Relaxed structures: In5P2As2Sb

In In5P2As2Sb, every In atom was replaced by Al or Ga. Each began in the structure of In5P2As2Sb, and the atoms and the lattice relaxed within its symmetry.

In5P2As2Sb (I-4m2), relaxed in PBE (CP2K):
{"group": "I-4m2", "cell": {"a": 4.388, "c": 30.967}, "sites": [["As", "4f", 0, 0.5, 0.5499], ["In", "2b", 0, 0, 0.5], ["In", "4e", 0, 0, 0.0997], ["In", "4e", 0, 0, 0.3071], ["P", "4f", 0, 0.5, 0.1463], ["Sb", "2d", 0, 0.5, 0.75]]}

Al5P2As2Sb (I-4m2), relaxed in LDA (VASP):
{"group": "I-4m2", "cell": {"a": 4.004, "c": 28.252}, "sites": [["Al", "2b", 0, 0, 0.5], ["Al", "4e", 0, 0, 0.0993], ["Al", "4e", 0, 0, 0.3081], ["As", "4f", 0, 0.5, 0.5497], ["P", "4f", 0, 0.5, 0.1456], ["Sb", "2d", 0, 0.5, 0.75]]}

Al5P2As2Sb (I-4m2), relaxed in PBE (CP2K):
{"group": "I-4m2", "cell": {"a": 4.062, "c": 28.684}, "sites": [["Al", "2b", 0, 0, 0.5], ["Al", "4e", 0, 0, 0.0996], ["Al", "4e", 0, 0, 0.3079], ["As", "4f", 0, 0.5, 0.5498], ["P", "4f", 0, 0.5, 0.1458], ["Sb", "2d", 0, 0.5, 0.75]]}

Ga5P2As2Sb (I-4m2), relaxed in LDA (VASP):
{"group": "I-4m2", "cell": {"a": 3.972, "c": 28.031}, "sites": [["As", "4f", 0, 0.5, 0.5499], ["Ga", "2b", 0, 0, 0.5], ["Ga", "4e", 0, 0, 0.0997], ["Ga", "4e", 0, 0, 0.3075], ["P", "4f", 0, 0.5, 0.1462], ["Sb", "2d", 0, 0.5, 0.75]]}

Ga5P2As2Sb (I-4m2), held on the lattice of In5P2As2Sb, relaxed in LDA (VASP):
{"group": "I-4m2", "cell": {"a": 4.275, "c": 30.141}, "sites": [["As", "4f", 0, 0.5, 0.5499], ["Ga", "2b", 0, 0, 0.5], ["Ga", "4e", 0, 0, 0.0997], ["Ga", "4e", 0, 0, 0.3067], ["P", "4f", 0, 0.5, 0.1465], ["Sb", "2d", 0, 0.5, 0.75]]}

Ga5P2As2Sb (I-4m2), held on the lattice of In5P2As2Sb, relaxed in PBE (CP2K):
{"group": "I-4m2", "cell": {"a": 4.388, "c": 30.968}, "sites": [["As", "4f", 0, 0.5, 0.5497], ["Ga", "2b", 0, 0, 0.5], ["Ga", "4e", 0, 0, 0.0991], ["Ga", "4e", 0, 0, 0.3073], ["P", "4f", 0, 0.5, 0.146], ["Sb", "2d", 0, 0.5, 0.75]]}
